Relaxed structures: Pd3B

The amount of Ag in Pd3B was varied, by putting it in place of one Pd atom (14-fold site) in cells of 32 and 16 atoms. In each cell the atoms and the lattice relaxed.

Pd3B (Pnma), relaxed in HSEsol:
{"group": "Pnma", "cell": {"a": 5.422, "b": 7.551, "c": 4.805}, "sites": [["B", "4c", 0.1106, 0.75, 0.4342], ["Pd", "4c", 0.0389, 0.25, 0.1569], ["Pd", "8d", 0.1794, 0.0717, 0.6748]]}

Ag substituting for Pd (14-fold site) in Pd3B (Pnma), 4.17% Ag, relaxed in r2SCAN:
32
Lattice="-5.5229 0 4.8941 5.4676 0 4.8316 0 7.6529 0" pbc="T T T"
Ag 0.177 1.913 0.775
Pd -1.006 4.384 1.588
Pd -1.006 7.096 1.588
B 0.601 5.74 2.112
B -0.633 1.913 2.927
Pd -2.984 5.74 3.226
Pd 2.519 5.74 3.182
Pd 0.967 0.548 3.273
Pd 0.967 3.278 3.273
Pd -1.78 0.517 4.033
Pd 3.696 0.554 3.965
Pd -1.78 3.309 4.033
Pd 3.696 3.273 3.965
Pd -0.224 5.74 4.092
B -3.308 1.913 4.437
B 2.125 1.913 4.555
B -2.164 5.74 5.198
B 3.323 5.74 5.156
Pd 0.191 1.913 5.619
Pd -3.771 4.382 5.737
Pd 1.735 4.376 5.711
Pd -3.771 7.097 5.737
Pd 1.735 7.103 5.711
Pd -1.017 4.379 6.45
Pd -1.017 7.1 6.45
Pd -2.596 1.913 6.485
Pd 2.948 1.913 6.533
B 0.573 5.74 6.977
B -0.678 1.913 7.578
Pd 0.933 0.554 8.142
Pd 0.933 3.272 8.142
Pd -0.269 5.74 8.96

Ag substituting for Pd (14-fold site) in Pd3B (Pnma), 4.17% Ag, relaxed in PBEsol:
32
Lattice="-5.4805 0 4.8606 5.4369 0 4.8114 0 7.5628 0" pbc="T T T"
Ag 0.177 1.891 0.755
Pd -1.002 4.322 1.592
Pd -1.002 7.022 1.592
B 0.603 5.672 2.105
B -0.633 1.891 2.875
Pd 2.51 5.672 3.15
Pd 0.969 0.532 3.244
Pd 0.969 3.25 3.244
Pd -2.956 5.672 3.186
Pd -1.759 0.506 4.021
Pd 3.682 0.537 3.963
Pd 3.682 3.245 3.963
Pd -1.759 3.276 4.021
Pd -0.213 5.672 4.089
B -3.292 1.891 4.432
B 2.107 1.891 4.535
B 3.313 5.672 5.125
B -2.136 5.672 5.157
Pd 0.19 1.891 5.573
Pd -3.742 4.321 5.687
Pd 1.725 4.315 5.668
Pd -3.742 7.024 5.687
Pd 1.725 7.029 5.668
Pd -1.008 4.317 6.426
Pd -1.008 7.027 6.426
Pd -2.574 1.891 6.473
Pd 2.929 1.891 6.516
B 0.581 5.672 6.945
B -0.667 1.891 7.533
Pd 0.942 0.538 8.086
Pd 0.942 3.244 8.086
Pd -0.251 5.672 8.93

Ag substituting for Pd (14-fold site) in Pd3B (Pnma), 4.17% Ag, relaxed in HSE06:
32
Lattice="-5.5137 0 4.8701 5.4494 0 4.7977 0 7.6903 0" pbc="T T T"
Ag 0.174 1.923 0.78
Pd -1.003 4.414 1.573
Pd -1.003 7.121 1.573
B 0.593 5.768 2.088
B -0.618 1.923 2.964
Pd -2.982 5.768 3.22
Pd 2.508 5.768 3.171
Pd 0.962 0.558 3.257
Pd 0.962 3.287 3.257
Pd 3.681 0.566 3.931
Pd 3.681 3.279 3.931
Pd -1.78 0.523 4.004
Pd -1.78 3.322 4.004
Pd -0.228 5.768 4.057
B -3.288 1.923 4.376
B 2.126 1.923 4.522
B 3.301 5.768 5.137
B -2.174 5.768 5.184
Pd 0.187 1.923 5.59
Pd -3.767 4.413 5.71
Pd 1.726 4.406 5.681
Pd -3.767 7.123 5.71
Pd 1.726 7.129 5.681
Pd -2.595 1.923 6.43
Pd -1.019 4.41 6.406
Pd -1.019 7.125 6.406
Pd 2.937 1.923 6.486
B 0.559 5.768 6.924
B -0.684 1.923 7.538
Pd 0.92 0.566 8.098
Pd 0.92 3.279 8.098
Pd -0.281 5.768 8.897

Ag substituting for Pd (14-fold site) in Pd3B (Pnma), 4.17% Ag, relaxed in HSEsol:
32
Lattice="-5.4645 0 4.8302 5.4081 0 4.7667 0 7.5846 0" pbc="T T T"
Ag 0.171 1.896 0.76
Pd -0.999 4.344 1.573
Pd -0.999 7.033 1.573
B 0.592 5.688 2.078
B -0.617 1.896 2.914
Pd 2.493 5.688 3.133
Pd 0.961 0.541 3.222
Pd 0.961 3.251 3.222
Pd -2.951 5.688 3.177
Pd 3.658 0.549 3.918
Pd 3.658 3.244 3.918
Pd -1.757 0.509 3.985
Pd -1.757 3.283 3.985
Pd -0.22 5.688 4.044
B -3.265 1.896 4.361
B 2.106 1.896 4.494
B -2.147 5.688 5.136
B 3.282 5.688 5.094
Pd 0.187 1.896 5.536
Pd 1.712 4.336 5.63
Pd 1.712 7.041 5.63
Pd -3.736 4.342 5.653
Pd -3.736 7.035 5.653
Pd -2.573 1.896 6.403
Pd -1.011 4.34 6.37
Pd -1.011 7.037 6.37
Pd 2.915 1.896 6.455
B 0.562 5.688 6.88
B -0.673 1.896 7.479
Pd 0.924 0.549 8.029
Pd 0.924 3.243 8.029
Pd -0.268 5.688 8.848

Ag substituting for Pd (14-fold site) in Pd3B (Pnma), 8.33% Ag, relaxed in r2SCAN:
16
Lattice="-0.0552 0 4.8708 5.5215 0 -0.0622 0 7.6524 0" pbc="T T T"
B 3.372 5.739 0.279
Ag 0.185 1.913 0.774
Pd 1.769 4.381 0.846
Pd 1.769 7.098 0.846
Pd 4.515 4.385 1.53
Pd 4.515 7.094 1.53
Pd 2.952 1.913 1.598
B 0.598 5.739 2.117
B 4.834 1.913 2.815
Pd 2.511 5.739 3.183
Pd 0.939 0.553 3.284
Pd 0.939 3.273 3.284
Pd 3.692 0.525 3.957
Pd 3.692 3.302 3.957
Pd 5.271 5.739 4.039
B 2.178 1.913 4.43

Ag substituting for Pd (14-fold site) in Pd3B (Pnma), 8.33% Ag, relaxed in PBEsol:
16
Lattice="-0.0431 0 4.8425 5.4801 0 -0.0486 0 7.5637 0" pbc="T T T"
B 3.357 5.673 0.274
Ag 0.183 1.891 0.752
Pd 1.753 4.32 0.829
Pd 1.753 7.025 0.829
Pd 4.477 4.324 1.548
Pd 4.477 7.022 1.548
Pd 2.929 1.891 1.621
B 0.601 5.673 2.109
B 4.802 1.891 2.785
Pd 2.504 5.673 3.15
Pd 0.948 0.537 3.253
Pd 0.948 3.245 3.253
Pd 3.68 0.512 3.96
Pd 3.68 3.27 3.96
Pd 5.246 5.673 4.05
B 2.158 1.891 4.428

Ag substituting for Pd (14-fold site) in Pd3B (Pnma), 8.33% Ag, relaxed in HSE06:
16
Lattice="-0.0636 0 4.852 5.5029 0 -0.0717 0 7.6861 0" pbc="T T T"
B 3.35 5.765 0.286
Ag 0.18 1.922 0.778
Pd 1.761 4.408 0.848
Pd 1.761 7.121 0.848
Pd 4.499 4.413 1.506
Pd 4.499 7.116 1.506
Pd 2.94 1.922 1.572
B 0.589 5.765 2.102
B 4.817 1.922 2.824
Pd 2.496 5.765 3.178
Pd 0.927 0.565 3.278
Pd 0.927 3.279 3.278
Pd 3.671 0.533 3.924
Pd 3.671 3.31 3.924
Pd 5.246 5.765 4.001
B 2.179 1.922 4.387

Ag substituting for Pd (14-fold site) in Pd3B (Pnma), 8.33% Ag, relaxed in HSEsol:
16
Lattice="-0.0558 0 4.8138 5.4534 0 -0.0629 0 7.5863 0" pbc="T T T"
B 3.327 5.69 0.277
Ag 0.177 1.897 0.759
Pd 1.743 4.342 0.833
Pd 1.743 7.038 0.833
Pd 4.456 4.346 1.512
Pd 4.456 7.034 1.512
Pd 2.91 1.897 1.585
B 0.587 5.69 2.09
B 4.776 1.897 2.79
Pd 2.483 5.69 3.138
Pd 0.929 0.548 3.244
Pd 0.929 3.245 3.244
Pd 3.649 0.518 3.912
Pd 3.649 3.275 3.912
Pd 5.209 5.69 3.996
B 2.158 1.897 4.369
